MnNiSe3S (Cm)

MnNiSe3S was modelled from MnNiS4 (C2/m) by replacing 75% of the S by Se in an ordered pattern.

Method
We optimised the atoms and lattice with plane-wave rev-vdW-DF2 in VASP, keeping the symmetry. We then ran GAM (VASP) on the result.

Computing times, on virtual CPUs of a shared Intel Xeon server
Method | k-points | One run
rev-vdW-DF2 (VASP) | 11×7×11 | not given
GAM (VASP) | 11×7×11 | not given
HSE06 (VASP) | 6×4×6 | not given
PBEsol+DMFT (w2dynamics) | 10×6×10 | 13 min on 8 CPUs
One run is the wall time to compute the 6-atom cell from scratch, at fixed geometry with those k-points, plus any analysis of its bands, orbitals and charges, which differs between methods. DMFT's k-points and times are for primitive cells, which can have fewer atoms, and one run covers its bands and all the iterations of its loop.

The formation energy's elemental references include antiferromagnetic fcc Mn and the S8 molecule. GAM is a nonseparable gradient functional of the Minnesota family, made for molecules, including those with transition metals. The density of states is a broadened average over interpolated bands, and can be 20% or more from the value at the Fermi level itself. The spins were started parallel, and another order may lie lower.

Properties
Method | Formation energy (eV/atom) | Spin moment per atom (μB) | Volume per atom (Å³) | Density of states within 0.4 eV of E_F (states/eV per atom)
rev-vdW-DF2 | −0.410 | 0.41 | 18.16 | 0.53
GAM | n/a | 0.47 | n/a | 0.48

It has no band gap in rev-vdW-DF2, and the states at the Fermi level are mainly Mn d, Se p and Ni d. Dynamical mean-field theory (PBEsol+DMFT in w2dynamics; U = 6 eV and J = 0.76 eV on Mn d; U = 8.5 eV and J = 0.93 eV on Ni d; a static U of 3 eV on S p and 3 eV on Se p) describes the paramagnet at 600 K. Such results depend on U and J, and some true Mott insulators stay metals. The paramagnet is a metal whose carriers scatter strongly off the large moments of Mn, so no mass enhancement is given. It has unscreened d moments of up to 2.9 μB.

Stability
Its rev-vdW-DF2 energy of mixing from MnNiS4 and MnNiSe4 in the C2/m structure is −8 meV/atom.

Structure
The crystal is monoclinic (Cm). Its primitive cell in extended XYZ format, in Å:
6
Lattice="0 3.4835 0 -2.5018 0 5.5457 5.9271 -1.7417 -0.6392" pbc="T T T"
S 0.302 0 2.311
Se 3.093 1.742 2.581
Se 4.27 0 -0.263
Se -0.894 1.742 5.169
Mn -1.159 1.742 2.734
Ni -0.013 0 0.053